RbGaTe2 (I4/mcm)

RbGaTe2 was derived from NaGaTe2 (C2/c) by replacing Na by Rb.

How was it computed?
HSE06: hybrid DFT (our DFT code), gave the structure
r2SCAN: meta-GGA DFT (our DFT code), relaxed for itself
PET-OMAD-S: machine-learned potential, relaxed for itself

Computing times, on virtual CPUs of a shared AMD EPYC server
Method | k-points | One run
HSE06 (our DFT code) | 5×5×5 | 53 s on 6 CPUs
r2SCAN (our DFT code) | 5×5×5 | 59 s on 1 CPU
SCAN (GPAW) | 5×5×5 | not given
CAM-B3LYP (our DFT code) | 2×2×2 | 51 s on 1 CPU
PET-OMAD-S | n/a | under 1 s on 1 CPU
One run is the wall time to compute the 8-atom cell from scratch, at fixed geometry with those k-points, plus any analysis of its bands, orbitals and charges, which differs between methods. Semilocal runs correct the energies, forces and stresses of CAM-B3LYP (our DFT code) for a coarse k-mesh, and a single run's time leaves them out.

Spin-orbit coupling is left out of the properties listed below, though the crystal holds Te.

Where are the atoms?
The crystal is tetragonal (I4/mcm). Its primitive cell in extended XYZ format, in Å:
8
Lattice="5.6869 -4.4545 0.2641 5.6869 4.4545 0.2641 -4.6677 0 5.337" pbc="T T T"
Rb -1.167 0 1.334
Rb -3.501 0 4.003
Ga 4.52 0 1.598
Ga 2.186 0 4.267
Te 6.741 -1.4 1.186
Te -0.035 1.4 4.679
Te 2.299 -1.4 2.011
Te 4.407 1.4 3.854

What does the calculation predict?
Band gap (eV): HSE06 gives 1.66, r2SCAN gives 1.19
Formation energy (eV/atom): HSE06 gives −0.817, r2SCAN gives −0.853, PET-OMAD-S gives −0.664
Volume per atom (Å³): HSE06 gives 35.17, r2SCAN gives 34.80, PET-OMAD-S gives 32.83
Bulk modulus (GPa): PET-OMAD-S gives 20
Harmonic-mean electron mass (m_e): r2SCAN gives 0.325
Harmonic-mean hole mass (m_e): r2SCAN gives 0.68

In HSE06 the gap is indirect. CAM-B3LYP typically makes a semiconductor's gap 2.5 eV too wide. The hybrid CAM-B3LYP in our DFT code disagrees on the band gap, giving 4.23 eV. rVV10 in the program VASP disagrees on the band gap, giving 0.55 eV.

What is known of its stability?
At 0 K, HSE06 finds no imaginary vibration at the zone centre.